Crystal record: Cs3Rb3H3BrCl2 (Cm)

Cs3Rb3H3BrCl2 was modelled from CsRbHCl (R3m) by replacing 33.3% of the Cl by Br in an ordered pattern.

How was it computed?
r2SCAN: meta-GGA DFT (our DFT code), gave the structure
HSE06: hybrid DFT (Quantum ESPRESSO), at the r2SCAN geometry
PBEsol: plane-wave DFT (our DFT code), relaxed for itself

Computing times, on virtual CPUs of a shared AMD EPYC server
Method | k-points | One run
r2SCAN (our DFT code) | 4×4×4 | 2.2 min on 1 CPU
PBEsol (our DFT code) | 4×4×4 | 71 s on 1 CPU
r2SCAN+D3(BJ)-ATM (our DFT code) | 4×4×4 | 67 s on 1 CPU
HSE06 (Quantum ESPRESSO) | 2×2×2 | not given
DD-PBE0+SOC (our DFT code) | 2×2×2 | 3 min on 2 CPUs
One run is the wall time to compute the 12-atom cell from scratch, at fixed geometry with those k-points, plus any analysis of its bands, orbitals and charges, which differs between methods. One run of DD-PBE0+SOC (our DFT code) leaves out the run for its permittivity.

The formation energy's elemental references include the Br2 molecule.

What does the calculation predict?
Property | r2SCAN | HSE06 | PBEsol
Band gap (eV) | 3.61 | 4.15 | 3.10
Formation energy (eV/atom) | −1.210 | n/a | −1.064
Volume per atom (Å³) | 35.75 | n/a | 34.25
Mean static permittivity | 6.6 | n/a | 7.3
Bulk modulus (GPa) | n/a | n/a | 12
Harmonic-mean electron mass (m_e) | 0.512 | n/a | 0.485

In r2SCAN the gap is direct in this ordered cell; the valence edge is mainly H s. The hybrid DD-PBE0+SOC in our DFT code disagrees on the band gap, giving 5.95 eV.

What is known of its stability?
At 0 K, r2SCAN finds no imaginary vibration at the zone centre.

Where are the atoms?
Monoclinic, Cm (No. 8), with a = 8.033 Å, b = 13.905 Å, c = 8.135 Å, β = 109.2°
H 4b (0.085, 0.1668, 0.759), 2a (0.589, 0, 0.760)
Br 2a (0.097, 0, 0.289)
Cl 4b (0.096, 0.3339, 0.288)
Rb 4b (0.354, 0.1719, 0.545), 2a (0.840, 0, 0.548)
Cs 4b (0.328, 0.3289, 0.998), 2a (0.339, 0, 0.992)

Cs has 1 Br at 3.54 to 3.56, 2 Cl at 3.46 to 3.48 and 3 H at 3.18 to 3.27 Å; Rb has 1 Br at 3.38 to 3.41, 2 Cl at 3.29 to 3.31 and 3 H at 3.05 to 3.19 Å.